Relaxed structures: TiTe2

In TiTe2, one Ti atom in 9 was replaced by Zr, Sb or Bi. All runs used one cell of 27 atoms, in which the atoms and the lattice relaxed.

TiTe2 (P-3m1), relaxed in r2SCAN+D3(BJ)-ATM (our DFT code):
{"group": "P-3m1", "cell": {"a": 3.782, "c": 6.619}, "sites": [["Te", "2d", "1/3", "2/3", 0.2561], ["Ti", "1a", 0, 0, 0]]}

Zr substituting for Ti in TiTe2 (P-3m1), 1 in 9, relaxed in r2SCAN+D3(BJ) (our DFT code):
{"group": "R-3m", "cell": {"a": 11.399, "c": 19.758}, "sites": [["Te", "18h", 0.1031, 0.5515, 0.579], ["Te", "18h", 0.1109, 0.2218, 0.5812], ["Te", "18h", 0.1109, 0.2219, 0.2479], ["Ti", "6c", 0, 0, 0.3336], ["Ti", "18f", 0, 0.3346, 0], ["Zr", "3a", 0, 0, 0]]}

Zr substituting for Ti in TiTe2 (P-3m1), 1 in 9, relaxed in rVV10 (our DFT code):
{"group": "R-3m", "cell": {"a": 11.549, "c": 19.881}, "sites": [["Te", "18h", 0.1035, 0.5517, 0.5781], ["Te", "18h", 0.1109, 0.2219, 0.5804], ["Te", "18h", 0.111, 0.222, 0.2471], ["Ti", "6c", 0, 0, 0.3336], ["Ti", "18f", 0, 0.3344, 0], ["Zr", "3a", 0, 0, 0]]}

Zr substituting for Ti in TiTe2 (P-3m1), 1 in 9, relaxed in r2SCAN+D3(BJ)-ATM (our DFT code):
{"group": "R-3m", "cell": {"a": 11.418, "c": 19.926}, "sites": [["Te", "18h", 0.1031, 0.5516, 0.5796], ["Te", "18h", 0.1109, 0.2218, 0.2487], ["Te", "18h", 0.111, 0.2219, 0.5819], ["Ti", "6c", 0, 0, 0.3338], ["Ti", "18f", 0, 0.3345, 0], ["Zr", "3a", 0, 0, 0]]}

Zr substituting for Ti in TiTe2 (P-3m1), 1 in 9, relaxed in HSE06+D3(BJ) (our DFT code):
{"group": "R-3m", "cell": {"a": 11.112, "c": 18.825}, "sites": [["Te", "18h", 0.1034, 0.5517, 0.5745], ["Te", "18h", 0.1109, 0.2219, 0.5769], ["Te", "18h", 0.111, 0.222, 0.2435], ["Ti", "6c", 0, 0, 0.3336], ["Ti", "18f", 0, 0.3342, 0], ["Zr", "3a", 0, 0, 0]]}

Zr substituting for Ti in TiTe2 (P-3m1), 1 in 9, relaxed in optB88-vdW (CP2K):
{"group": "R-3m", "cell": {"a": 11.557, "c": 20.199}, "sites": [["Te", "18h", 0.1036, 0.5518, 0.5799], ["Te", "18h", 0.1109, 0.2218, 0.249], ["Te", "18h", 0.111, 0.2221, 0.5821], ["Ti", "6c", 0, 0, 0.3339], ["Ti", "18f", 0, 0.3345, 0], ["Zr", "3a", 0, 0, 0]]}

Sb substituting for Ti in TiTe2 (P-3m1), 1 in 9, relaxed in r2SCAN+D3(BJ) (our DFT code):
{"group": "R-3m", "cell": {"a": 11.575, "c": 19.472}, "sites": [["Sb", "3a", 0, 0, 0], ["Te", "18h", 0.0937, 0.5469, 0.5805], ["Te", "18h", 0.1095, 0.219, 0.2471], ["Te", "18h", 0.1109, 0.2218, 0.5809], ["Ti", "6c", 0, 0, 0.3342], ["Ti", "18f", 0, 0.3395, 0]]}

Sb substituting for Ti in TiTe2 (P-3m1), 1 in 9, relaxed in rVV10 (our DFT code):
{"group": "R-3m", "cell": {"a": 11.74, "c": 19.619}, "sites": [["Sb", "3a", 0, 0, 0], ["Te", "18h", 0.0919, 0.546, 0.5794], ["Te", "18h", 0.1094, 0.2189, 0.2465], ["Te", "18h", 0.1109, 0.2219, 0.5802], ["Ti", "6c", 0, 0, 0.3343], ["Ti", "18f", 0, 0.3395, 0]]}

Sb substituting for Ti in TiTe2 (P-3m1), 1 in 9, relaxed in r2SCAN+D3(BJ)-ATM (our DFT code):
{"group": "R-3m", "cell": {"a": 11.604, "c": 19.562}, "sites": [["Sb", "3a", 0, 0, 0], ["Te", "18h", 0.0938, 0.5469, 0.581], ["Te", "18h", 0.1095, 0.219, 0.2477], ["Te", "18h", 0.1109, 0.2218, 0.5814], ["Ti", "6c", 0, 0, 0.3342], ["Ti", "18f", 0, 0.3392, 0]]}

Sb substituting for Ti in TiTe2 (P-3m1), 1 in 9, relaxed in HSE06+D3(BJ) (our DFT code):
{"group": "R-3m", "cell": {"a": 11.312, "c": 18.57}, "sites": [["Sb", "3a", 0, 0, 0], ["Te", "18h", 0.0939, 0.547, 0.5767], ["Te", "18h", 0.1095, 0.219, 0.2424], ["Te", "18h", 0.1108, 0.2217, 0.5769], ["Ti", "6c", 0, 0, 0.3338], ["Ti", "18f", 0, 0.3403, 0]]}

Bi substituting for Ti in TiTe2 (P-3m1), 1 in 9, relaxed in r2SCAN+D3(BJ) (our DFT code):
{"group": "R-3m", "cell": {"a": 11.613, "c": 19.553}, "sites": [["Bi", "3a", 0, 0, 0], ["Te", "18h", 0.0884, 0.5442, 0.5787], ["Te", "18h", 0.1094, 0.2188, 0.2484], ["Te", "18h", 0.1107, 0.5554, 0.2479], ["Ti", "6c", 0, 0, 0.3348], ["Ti", "18f", 0, 0.3378, 0]]}

Bi substituting for Ti in TiTe2 (P-3m1), 1 in 9, relaxed in rVV10 (our DFT code):
{"group": "R-3m", "cell": {"a": 11.775, "c": 19.685}, "sites": [["Bi", "3a", 0, 0, 0], ["Te", "18h", 0.0872, 0.5436, 0.5778], ["Te", "18h", 0.1094, 0.2188, 0.2476], ["Te", "18h", 0.1108, 0.5554, 0.2471], ["Ti", "6c", 0, 0, 0.3349], ["Ti", "18f", 0, 0.3381, 0]]}

Bi substituting for Ti in TiTe2 (P-3m1), 1 in 9, relaxed in r2SCAN+D3(BJ)-ATM (our DFT code):
{"group": "R-3m", "cell": {"a": 11.641, "c": 19.652}, "sites": [["Bi", "3a", 0, 0, 0], ["Te", "18h", 0.0885, 0.5443, 0.5791], ["Te", "18h", 0.1094, 0.2189, 0.2491], ["Te", "18h", 0.1106, 0.5553, 0.2483], ["Ti", "6c", 0, 0, 0.3349], ["Ti", "18f", 0, 0.3374, 0]]}

Bi substituting for Ti in TiTe2 (P-3m1), 1 in 9, relaxed in HSE06+D3(BJ) (our DFT code):
{"group": "R-3m", "cell": {"a": 11.355, "c": 18.648}, "sites": [["Bi", "3a", 0, 0, 0], ["Te", "18h", 0.0893, 0.5446, 0.575], ["Te", "18h", 0.1095, 0.2191, 0.2438], ["Te", "18h", 0.1109, 0.5555, 0.2439], ["Ti", "6c", 0, 0, 0.3344], ["Ti", "18f", 0, 0.3383, 0]]}

Bi substituting for Ti in TiTe2 (P-3m1), 1 in 9, relaxed in optB88-vdW (CP2K):
{"group": "R-3m", "cell": {"a": 11.781, "c": 20.004}, "sites": [["Bi", "3a", 0, 0, 0], ["Te", "18h", 0.0875, 0.5437, 0.5792], ["Te", "18h", 0.1096, 0.2192, 0.2497], ["Te", "18h", 0.1105, 0.5553, 0.2488], ["Ti", "6c", 0, 0, 0.3349], ["Ti", "18f", 0, 0.3371, 0]]}
